Relaxed structures: RhAl

In RhAl, every Rh atom was replaced by Co, Ni or Ru. Each began in the structure of RhAl, and the atoms and the lattice relaxed within its symmetry.

CoAl (Pm-3m), held on the lattice of RhAl, spin-polarized, relaxed in PBE (VASP):
{"group": "Pm-3m", "cell": {"a": 3.001}, "sites": [["Al", "1a", 0, 0, 0], ["Co", "1b", 0.5, 0.5, 0.5]]}
